Relaxed structures: La2Ni4SbAs3

In La2Ni4SbAs3, one Sb atom in 4 was replaced by Si, Ga or Pb. All runs used one cell of 40 atoms, in which the atoms and the lattice relaxed.

La2Ni4SbAs3 (P-4m2), relaxed in r2SCAN:
{"group": "P-4m2", "cell": {"a": 4.297, "c": 9.655}, "sites": [["As", "1d", 0, 0, 0.5], ["As", "2g", 0, 0.5, 0.8762], ["La", "2g", 0, 0.5, 0.2345], ["Ni", "1a", 0, 0, 0], ["Ni", "1b", 0.5, 0.5, 0], ["Ni", "2g", 0, 0.5, 0.6287], ["Sb", "1c", 0.5, 0.5, 0.5]]}

La2Ni4SbAs3 (P-4m2), relaxed in PBEsol:
{"group": "P-4m2", "cell": {"a": 4.249, "c": 9.6}, "sites": [["As", "1d", 0, 0, 0.5], ["As", "2g", 0, 0.5, 0.8764], ["La", "2g", 0, 0.5, 0.2353], ["Ni", "1a", 0, 0, 0], ["Ni", "1b", 0.5, 0.5, 0], ["Ni", "2g", 0, 0.5, 0.6307], ["Sb", "1c", 0.5, 0.5, 0.5]]}

Si substituting for Sb in La2Ni4SbAs3 (P-4m2), 1 in 4, relaxed in r2SCAN:
{"group": "I-4m2", "cell": {"a": 8.532, "c": 19.277}, "sites": [["As", "8h", 0.2437, 0.2563, 0.25], ["As", "8i", 0, 0.2488, 0.5627], ["As", "8i", 0, 0.2514, 0.0626], ["La", "8i", 0, 0.2513, 0.8822], ["La", "8i", 0, 0.2529, 0.3798], ["Ni", "2a", 0, 0, 0], ["Ni", "2b", 0, 0, 0.5], ["Ni", "4f", 0, 0.5, 0.501], ["Ni", "8g", 0.2495, 0.2495, 0.5], ["Ni", "8i", 0, 0.2475, 0.6867], ["Ni", "8i", 0, 0.2656, 0.1885], ["Sb", "2d", 0, 0.5, 0.75], ["Sb", "4e", 0, 0, 0.2468], ["Si", "2c", 0, 0.5, 0.25]]}

Si substituting for Sb in La2Ni4SbAs3 (P-4m2), 1 in 4, relaxed in PBEsol:
{"group": "I-4m2", "cell": {"a": 8.441, "c": 19.15}, "sites": [["As", "8h", 0.2442, 0.2558, 0.25], ["As", "8i", 0, 0.2488, 0.5626], ["As", "8i", 0, 0.2512, 0.0627], ["La", "8i", 0, 0.2513, 0.8817], ["La", "8i", 0, 0.2526, 0.3795], ["Ni", "2a", 0, 0, 0], ["Ni", "2b", 0, 0, 0.5], ["Ni", "4f", 0, 0.5, 0.5008], ["Ni", "8g", 0.2497, 0.2497, 0.5], ["Ni", "8i", 0, 0.2475, 0.6858], ["Ni", "8i", 0, 0.2651, 0.1874], ["Sb", "2d", 0, 0.5, 0.75], ["Sb", "4e", 0, 0, 0.2466], ["Si", "2c", 0, 0.5, 0.25]]}

Ga substituting for Sb in La2Ni4SbAs3 (P-4m2), 1 in 4, relaxed in r2SCAN:
{"group": "I-4m2", "cell": {"a": 8.522, "c": 19.385}, "sites": [["As", "8h", 0.2419, 0.2581, 0.25], ["As", "8i", 0, 0.2488, 0.5628], ["As", "8i", 0, 0.2511, 0.0621], ["Ga", "2c", 0, 0.5, 0.25], ["La", "8i", 0, 0.2513, 0.8824], ["La", "8i", 0, 0.2519, 0.3808], ["Ni", "2a", 0, 0, 0], ["Ni", "2b", 0, 0, 0.5], ["Ni", "4f", 0, 0.5, 0.5013], ["Ni", "8g", 0.249, 0.249, 0.5], ["Ni", "8i", 0, 0.248, 0.6865], ["Ni", "8i", 0, 0.2576, 0.1854], ["Sb", "2d", 0, 0.5, 0.75], ["Sb", "4e", 0, 0, 0.2477]]}

Ga substituting for Sb in La2Ni4SbAs3 (P-4m2), 1 in 4, relaxed in PBEsol:
{"group": "I-4m2", "cell": {"a": 8.429, "c": 19.268}, "sites": [["As", "8h", 0.2426, 0.2574, 0.25], ["As", "8i", 0, 0.2489, 0.5628], ["As", "8i", 0, 0.251, 0.0621], ["Ga", "2c", 0, 0.5, 0.25], ["La", "8i", 0, 0.2512, 0.882], ["La", "8i", 0, 0.2517, 0.3805], ["Ni", "2a", 0, 0, 0], ["Ni", "2b", 0, 0, 0.5], ["Ni", "4f", 0, 0.5, 0.5011], ["Ni", "8g", 0.2492, 0.2492, 0.5], ["Ni", "8i", 0, 0.2481, 0.6855], ["Ni", "8i", 0, 0.2575, 0.1846], ["Sb", "2d", 0, 0.5, 0.75], ["Sb", "4e", 0, 0, 0.2477]]}

Pb substituting for Sb in La2Ni4SbAs3 (P-4m2), 1 in 4, relaxed in r2SCAN:
{"group": "I-4m2", "cell": {"a": 8.585, "c": 19.433}, "sites": [["As", "8h", 0.2491, 0.2509, 0.25], ["As", "8i", 0, 0.2498, 0.0613], ["As", "8i", 0, 0.2501, 0.5622], ["La", "8i", 0, 0.2494, 0.3836], ["La", "8i", 0, 0.2502, 0.8832], ["Ni", "2a", 0, 0, 0], ["Ni", "2b", 0, 0, 0.5], ["Ni", "4f", 0, 0.5, 0.5003], ["Ni", "8g", 0.2492, 0.2492, 0.5], ["Ni", "8i", 0, 0.2434, 0.1827], ["Ni", "8i", 0, 0.2501, 0.6855], ["Pb", "2c", 0, 0.5, 0.25], ["Sb", "2d", 0, 0.5, 0.75], ["Sb", "4e", 0, 0, 0.2505]]}

Pb substituting for Sb in La2Ni4SbAs3 (P-4m2), 1 in 4, relaxed in PBEsol:
{"group": "I-4m2", "cell": {"a": 8.488, "c": 19.329}, "sites": [["As", "8h", 0.2493, 0.2507, 0.25], ["As", "8i", 0, 0.2499, 0.0612], ["As", "8i", 0, 0.2501, 0.5621], ["La", "8i", 0, 0.2493, 0.3832], ["La", "8i", 0, 0.2501, 0.8827], ["Ni", "2a", 0, 0, 0], ["Ni", "2b", 0, 0, 0.5], ["Ni", "4f", 0, 0.5, 0.5003], ["Ni", "8g", 0.2493, 0.2493, 0.5], ["Ni", "8i", 0, 0.2436, 0.182], ["Ni", "8i", 0, 0.2503, 0.6844], ["Pb", "2c", 0, 0.5, 0.25], ["Sb", "2d", 0, 0.5, 0.75], ["Sb", "4e", 0, 0, 0.2507]]}
